Relaxed structures: Ca2MgZnBi4

In Ca2MgZnBi4, one Zn atom in 4 was replaced by Ga or Au. All runs used one cell of 32 atoms, in which the atoms and the lattice relaxed.

Ca2MgZnBi4 (C2), relaxed in r2SCAN:
{"group": "C2", "cell": {"a": 6.362, "b": 6.362, "c": 11.821, "beta": 105.61}, "sites": [["Bi", "4c", 0.1683, 0.5, 0.3366], ["Bi", "4c", 0.2479, 0.75, 0.9957], ["Ca", "4c", 0.1122, 0, 0.2243], ["Mg", "2b", 0, 0.25, 0.5], ["Zn", "2b", 0, 0.75, 0.5]]}

Ca2MgZnBi4 (C2), relaxed in PBEsol:
{"group": "C2", "cell": {"a": 6.332, "b": 6.331, "c": 11.413, "beta": 106.08}, "sites": [["Bi", "4c", 0.1636, 0.5, 0.3271], ["Bi", "4c", 0.2473, 0.75, 0.9947], ["Ca", "4c", 0.1161, 0, 0.2319], ["Mg", "2b", 0, 0.2499, 0.5], ["Zn", "2b", 0, 0.7501, 0.5]]}

Ca2MgZnBi4 (C2), relaxed in HSE06:
{"group": "C2", "cell": {"a": 6.365, "b": 6.365, "c": 11.8, "beta": 105.64}, "sites": [["Bi", "4c", 0.1676, 0.5, 0.3352], ["Bi", "4c", 0.2482, 0.75, 0.9963], ["Ca", "4c", 0.1123, 0, 0.2245], ["Mg", "2b", 0, 0.25, 0.5], ["Zn", "2b", 0, 0.75, 0.5]]}

Ga substituting for Zn in Ca2MgZnBi4 (C2), 1 in 4, relaxed in r2SCAN:
32
Lattice="-9.0423 0.0007 0.0003 0.0007 -9.0423 0.0003 2.2602 2.2602 11.3574" pbc="T T T"
Bi -0.002 -6.783 0.049
Bi -4.522 -2.26 0.02
Bi 0 -2.26 0.037
Bi -4.518 -6.783 0.069
Ca -4.517 -4.478 2.517
Ca -0.003 -4.511 2.521
Ca -4.52 -0.043 2.518
Ca -0.001 -0.01 2.521
Bi -6.737 -6.781 3.814
Bi -2.305 -6.781 3.815
Bi -6.785 -2.26 3.813
Bi -2.256 -2.26 3.811
Zn -4.522 -6.782 5.694
Ga 0.001 -6.783 5.679
Mg -6.761 -4.501 5.678
Mg -2.281 -4.501 5.679
Zn -4.521 -2.26 5.679
Zn 0.001 -2.26 5.664
Mg -6.763 -0.019 5.679
Mg -2.281 -0.02 5.68
Bi -4.521 -4.525 7.547
Bi 0 -4.476 7.543
Bi -4.522 0.004 7.545
Bi -0.001 -0.044 7.544
Ca -6.772 -6.781 8.837
Ca -2.27 -6.778 8.837
Ca -6.739 -2.261 8.84
Ca -2.304 -2.264 8.841
Bi -4.521 -6.782 11.321
Bi 0.002 -6.779 11.309
Bi -4.522 -2.26 11.338
Bi 0.001 -2.263 11.289

Ga substituting for Zn in Ca2MgZnBi4 (C2), 1 in 4, relaxed in PBEsol:
32
Lattice="-9.0155 0.0045 0.0018 0.0045 -9.0155 0.0018 2.2506 2.2506 10.8365" pbc="T T T"
Bi -0.001 -6.765 0.027
Bi -4.515 -2.259 0.047
Bi -0.003 -2.262 0.022
Bi -4.51 -6.762 0.13
Ca 0.001 -4.494 2.469
Ca -4.51 -4.444 2.532
Ca 0 -0.02 2.491
Ca -4.51 -0.067 2.551
Bi -6.751 -6.756 3.479
Bi -2.268 -6.758 3.46
Bi -6.796 -2.257 3.573
Bi -2.22 -2.259 3.558
Zn -4.499 -6.755 5.355
Ga -0.006 -6.755 5.42
Mg -6.776 -4.52 5.43
Mg -2.237 -4.524 5.42
Zn -4.502 -2.259 5.42
Mg -6.777 0.017 5.42
Mg -2.24 0.016 5.41
Zn -0.005 -2.261 5.485
Bi -4.501 -4.541 7.282
Bi -4.504 0.036 7.268
Bi -0.002 -4.493 7.38
Bi -0.005 -0.01 7.361
Ca -6.741 -6.76 8.349
Ca -6.693 -2.25 8.289
Ca -2.317 -2.25 8.308
Ca -2.266 -6.762 8.371
Bi 0.002 -2.25 10.711
Bi -4.499 -6.758 10.818
Bi 0.005 -6.759 10.813
Bi -4.502 -2.246 10.793

Ga substituting for Zn in Ca2MgZnBi4 (C2), 1 in 4, relaxed in HSE06:
32
Lattice="-9.0468 0 0.0009 0 -9.0468 0.0009 2.2607 2.2607 11.3273" pbc="T T T"
Bi -0.002 -6.786 0.04
Bi -4.524 -2.261 0.017
Bi 0.001 -2.261 0.029
Bi -4.52 -6.786 0.066
Ca -4.518 -4.479 2.521
Ca -0.004 -4.512 2.519
Ca -4.522 -0.043 2.525
Ca 0 -0.01 2.521
Bi -6.754 -6.784 3.788
Bi -2.292 -6.784 3.791
Bi -6.792 -2.261 3.792
Bi -2.254 -2.261 3.789
Zn -4.526 -6.787 5.669
Ga 0.002 -6.788 5.665
Mg -6.768 -4.507 5.664
Mg -2.281 -4.505 5.665
Zn -4.524 -2.262 5.665
Zn 0.001 -2.26 5.66
Mg -6.771 -0.015 5.665
Mg -2.279 -0.018 5.666
Bi -4.525 -4.532 7.54
Bi -0.002 -4.494 7.538
Bi -4.525 0.006 7.537
Bi -0.002 -0.032 7.541
Ca -6.776 -6.786 8.808
Ca -2.274 -6.782 8.81
Ca -6.743 -2.264 8.804
Ca -2.307 -2.268 8.809
Bi -4.525 -6.787 11.3
Bi 0 -6.784 11.289
Bi -4.525 -2.263 11.312
Bi 0 -2.266 11.263

Au substituting for Zn in Ca2MgZnBi4 (C2), 1 in 4, relaxed in r2SCAN:
32
Lattice="-8.9654 -0.0005 -0.0022 -0.0005 -8.9654 -0.0022 2.2439 2.2439 11.4227" pbc="T T T"
Bi 0.003 -6.723 0.017
Bi -4.485 -2.243 0.048
Bi 0.003 -2.242 0.038
Bi -4.485 -6.723 0.069
Ca -0.003 -4.497 2.619
Ca 0.003 0.016 2.631
Ca -4.478 -4.406 2.656
Ca -4.484 -0.077 2.668
Bi -6.688 -6.721 3.676
Bi -2.274 -6.721 3.675
Bi -6.788 -2.242 3.962
Bi -2.175 -2.241 3.96
Zn -4.48 -6.72 5.514
Au 0.001 -6.723 5.709
Mg -6.87 -4.628 5.709
Mg -2.095 -4.627 5.709
Zn -4.48 -2.242 5.709
Mg -6.869 0.147 5.709
Mg -2.095 0.148 5.709
Zn -0.003 -2.242 5.905
Bi -4.482 -4.547 7.458
Bi -4.48 0.066 7.457
Bi -0.001 -4.448 7.743
Bi -0.002 -0.034 7.743
Ca -6.645 -2.238 8.75
Ca -6.738 -6.725 8.787
Ca -2.225 -6.719 8.8
Ca -2.316 -2.244 8.762
Bi 0.001 -2.237 11.349
Bi -4.48 -6.725 11.38
Bi -4.48 -2.238 11.37
Bi 0.001 2.24 11.403

Au substituting for Zn in Ca2MgZnBi4 (C2), 1 in 4, relaxed in PBEsol:
32
Lattice="-8.9361 -0.001 -0.0058 -0.001 -8.9361 -0.0058 2.2414 2.2414 10.9731" pbc="T T T"
Bi -8.926 -6.695 0.012
Bi -4.47 -6.695 0.12
Bi -4.47 -2.235 0.076
Bi 0.01 -2.236 0.05
Ca 0.001 -4.477 2.554
Ca -4.464 -4.374 2.642
Ca 0.006 0.017 2.577
Ca -4.465 -0.089 2.668
Bi -6.674 -6.694 3.395
Bi -2.251 -6.693 3.392
Bi -6.777 -2.233 3.748
Bi -2.15 -2.231 3.737
Zn -4.463 -6.692 5.255
Au 0.002 -6.698 5.481
Mg -6.872 -4.637 5.481
Mg -2.061 -4.635 5.481
Zn -4.459 -2.237 5.481
Mg -6.872 0.176 5.481
Mg -2.059 0.176 5.48
Zn -0.003 -2.233 5.707
Bi -4.464 -4.546 7.225
Bi -4.463 0.081 7.213
Bi -0.003 -4.445 7.57
Bi -0.002 -0.022 7.566
Ca -6.607 -2.231 8.294
Ca -2.322 -2.231 8.32
Ca -6.713 -6.702 8.385
Ca -2.219 -6.697 8.407
Bi -0.001 -2.226 10.842
Bi -4.461 -2.225 10.886
Bi -4.459 2.23 10.917
Bi 0 2.231 10.949

Au substituting for Zn in Ca2MgZnBi4 (C2), 1 in 4, relaxed in HSE06:
32
Lattice="-8.9644 -0.0002 -0.0022 -0.0002 -8.9644 -0.0022 2.2436 2.2436 11.4158" pbc="T T T"
Bi 0.003 -6.722 0.013
Bi -4.483 -2.241 0.034
Bi 0.003 -2.242 0.034
Bi -4.483 -6.722 0.063
Ca -0.004 -4.498 2.625
Ca 0.004 0.018 2.636
Ca -4.476 -4.406 2.651
Ca -4.483 -0.075 2.663
Bi -6.689 -6.719 3.671
Bi -2.271 -6.721 3.671
Bi -6.785 -2.241 3.941
Bi -2.177 -2.24 3.939
Zn -4.48 -6.719 5.518
Au 0.001 -6.722 5.706
Mg -6.86 -4.619 5.705
Mg -2.103 -4.618 5.706
Zn -4.479 -2.242 5.706
Mg -6.86 0.139 5.706
Mg -2.102 0.139 5.706
Zn -0.002 -2.241 5.893
Bi -4.481 -4.544 7.472
Bi -4.48 0.064 7.47
Bi 0 -4.45 7.74
Bi -0.002 -0.032 7.741
Ca -6.646 -2.238 8.749
Ca -6.739 -6.725 8.776
Ca -2.223 -6.717 8.786
Ca -2.315 -2.245 8.76
Bi 0.001 -2.238 11.349
Bi -4.479 -6.724 11.377
Bi -4.48 -2.238 11.378
Bi 0.002 2.241 11.401
